Computed properties of PdFe (P-3m1)

PdFe was modelled from PdNi (P-3m1; itself made from Ni by substitution) by replacing Ni by Fe.

PBEsol: plane-wave DFT (VASP), gave the structure
PET-OMat-S: machine-learned potential, relaxed for itself
TPSS: meta-GGA DFT (VASP), at the PBEsol geometry

Computing times, on virtual CPUs of a shared server
Method | k-points | One run
PBEsol (VASP) | 16×16×5 | 3.5 min on 1 CPU
TPSS (VASP) | 16×16×5 | 12 min on 4 CPUs
PET-OMat-S | n/a | under 1 s on 1 CPU
One run is the wall time to compute the 4-atom cell from scratch, at fixed geometry with those k-points, plus any analysis of its bands, orbitals and charges, which differs between methods.

A machine-learned potential finds that this structure, once disturbed, distorts and gains at least 38 meV per atom. The density of states is a broadened average over interpolated bands, and can be 20% or more from the value at the Fermi level itself. The Fermi velocity is from interpolated bands, which at times puts it 10 to 20% too low. Bulk PdFe was computed with parallel spins. At its relaxed geometry under PBEsol, the lower of two antiparallel starts ends within 15 meV per magnetic atom, so the true order is left open.

{"space_group": "P-3m1 (No. 164)", "abc_angstrom": [2.663, 2.663, 8.643], "angles": [90, 90, 120], "sites": [["Fe", "2d", 0.3333, 0.6667, 0.3794], ["Pd", "2d", 0.6667, 0.3333, 0.1371]]}

At 0 K, PET-OMat-S finds it unstable, with imaginary vibration at the zone centre (down to 78i cm⁻¹). In PBEsol it is unstable against its elements.

Property | PBEsol | PET-OMat-S | TPSS
Formation energy (eV/atom) | 0.062 | 0.015 | n/a
Spin moment per atom (μB) | 1.57 | n/a | 1.58
Volume per atom (Å³) | 13.27 | 13.88 | n/a
Density of states at E_F (states/eV per atom) | 1.02 | n/a | 0.91
Mean Fermi velocity (10⁵ m/s) | 2.9 | n/a | 3.3

It has no band gap in PBEsol, and the states at the Fermi level are mainly Fe d and Pd d.

A sample of this composition has been made, with a cell that fits Fm-3m (Tamura et al., 2018).